Relaxed structures: ZrNi4Ga

One point defect at a time was put into ZrNi4Ga: Ni vacancy; Zr-on-Ni antisite; Ga vacancy. The perfect cell has 24 atoms. Its lattice was held, and the atoms relaxed.

ZrNi4Ga (F-43m), relaxed in r2SCAN-L (VASP):
{"group": "F-43m", "cell": {"a": 6.765}, "sites": [["Ga", "4c", 0.25, 0.25, 0.25], ["Ni", "16e", 0.1245, 0.1245, 0.6245], ["Zr", "4a", 0, 0, 0]]}

A neutral Ni vacancy in ZrNi4Ga (F-43m), 24-atom cell, relaxed in r2SCAN (our DFT code):
{"group": "R3m", "cell": {"a": 9.519, "c": 11.658}, "sites": [["Ga", "3a", 0, 0, 0.7557], ["Ga", "9b", 0.1675, 0.335, 0.0827], ["Ni", "9b", 0.0116, 0.5058, 0.377], ["Ni", "9b", 0.0822, 0.1643, 0.5269], ["Ni", "9b", 0.1664, 0.0832, 0.2129], ["Ni", "18c", 0.0006, 0.2511, 0.8788], ["Zr", "3a", 0, 0, 0.0039], ["Zr", "9b", 0.1685, 0.337, 0.3312]]}

A neutral Ni vacancy in ZrNi4Ga (F-43m), 24-atom cell, relaxed in PBEsol (our DFT code):
{"group": "R3m", "cell": {"a": 9.482, "c": 11.613}, "sites": [["Ga", "3a", 0, 0, 0.7556], ["Ga", "9b", 0.1677, 0.3354, 0.0824], ["Ni", "9b", 0.0135, 0.5067, 0.3771], ["Ni", "9b", 0.0823, 0.1647, 0.5259], ["Ni", "9b", 0.1662, 0.0831, 0.2128], ["Ni", "18c", 0.0005, 0.2509, 0.8795], ["Zr", "3a", 0, 0, 0.0043], ["Zr", "9b", 0.1688, 0.3376, 0.331]]}

A neutral Ni vacancy in ZrNi4Ga (F-43m), 24-atom cell, relaxed in r2SCAN-L (VASP):
{"group": "R3m", "cell": {"a": 9.567, "c": 11.717}, "sites": [["Ga", "3a", 0, 0, 0.7583], ["Ga", "9b", 0.1682, 0.3365, 0.082], ["Ni", "9b", 0.0134, 0.5067, 0.3771], ["Ni", "9b", 0.0824, 0.1647, 0.5247], ["Ni", "9b", 0.1663, 0.0832, 0.2135], ["Ni", "18c", 0.0005, 0.2507, 0.8795], ["Zr", "3a", 0, 0, 0.0056], ["Zr", "9b", 0.1695, 0.339, 0.3306]]}

A neutral Zr-on-Ni antisite in ZrNi4Ga (F-43m), 24-atom cell, relaxed in r2SCAN (our DFT code):
{"group": "R3m", "cell": {"a": 9.519, "c": 11.658}, "sites": [["Ga", "3a", 0, 0, 0.755], ["Ga", "9b", 0.012, 0.506, 0.7479], ["Ni", "9b", 0.086, 0.172, 0.5484], ["Ni", "9b", 0.1715, 0.0858, 0.212], ["Ni", "9b", 0.1736, 0.3473, 0.7075], ["Ni", "18c", 0.0012, 0.2498, 0.8703], ["Zr", "3a", 0, 0, 0.3829], ["Zr", "3a", 0, 0, 0.9973], ["Zr", "9b", 0.1757, 0.3514, 0.3317]]}

A neutral Zr-on-Ni antisite in ZrNi4Ga (F-43m), 24-atom cell, relaxed in PBEsol (our DFT code):
{"group": "R3m", "cell": {"a": 9.482, "c": 11.613}, "sites": [["Ga", "3a", 0, 0, 0.7545], ["Ga", "9b", 0.0119, 0.5059, 0.7482], ["Ni", "9b", 0.0858, 0.1716, 0.5496], ["Ni", "9b", 0.1712, 0.0856, 0.2124], ["Ni", "9b", 0.1746, 0.3491, 0.7071], ["Ni", "18c", 0.0011, 0.25, 0.8696], ["Zr", "3a", 0, 0, 0.3834], ["Zr", "3a", 0, 0, 0.997], ["Zr", "9b", 0.1752, 0.3505, 0.3319]]}

A neutral Zr-on-Ni antisite in ZrNi4Ga (F-43m), 24-atom cell, relaxed in r2SCAN-L (VASP):
{"group": "R3m", "cell": {"a": 9.567, "c": 11.717}, "sites": [["Ga", "3a", 0, 0, 0.7546], ["Ga", "9b", 0.0113, 0.5057, 0.7477], ["Ni", "9b", 0.086, 0.172, 0.5494], ["Ni", "9b", 0.1712, 0.0856, 0.2117], ["Ni", "9b", 0.174, 0.3481, 0.7074], ["Ni", "18c", 0.0011, 0.2499, 0.8701], ["Zr", "3a", 0, 0, 0.3832], ["Zr", "3a", 0, 0, 0.9973], ["Zr", "9b", 0.1755, 0.351, 0.3319]]}

A neutral Ga vacancy in ZrNi4Ga (F-43m), 24-atom cell, relaxed in r2SCAN (our DFT code):
{"group": "P-43m", "cell": {"a": 6.731}, "sites": [["Ga", "3d", 0, 0, 0.5], ["Ni", "4e", 0.1246, 0.1246, 0.8754], ["Ni", "12i", 0.1222, 0.3719, 0.6281], ["Zr", "4e", 0.2631, 0.2631, 0.2631]]}

A neutral Ga vacancy in ZrNi4Ga (F-43m), 24-atom cell, relaxed in PBEsol (our DFT code):
{"group": "P-43m", "cell": {"a": 6.705}, "sites": [["Ga", "3d", 0, 0, 0.5], ["Ni", "4e", 0.1246, 0.1246, 0.8754], ["Ni", "12i", 0.1224, 0.3721, 0.6279], ["Zr", "4e", 0.2628, 0.2628, 0.2628]]}

A neutral Ga vacancy in ZrNi4Ga (F-43m), 24-atom cell, relaxed in r2SCAN-L (VASP):
{"group": "P-43m", "cell": {"a": 6.765}, "sites": [["Ga", "3d", 0, 0, 0.5], ["Ni", "4e", 0.1247, 0.1247, 0.8753], ["Ni", "12i", 0.1227, 0.3723, 0.6277], ["Zr", "4e", 0.2615, 0.2615, 0.2615]]}
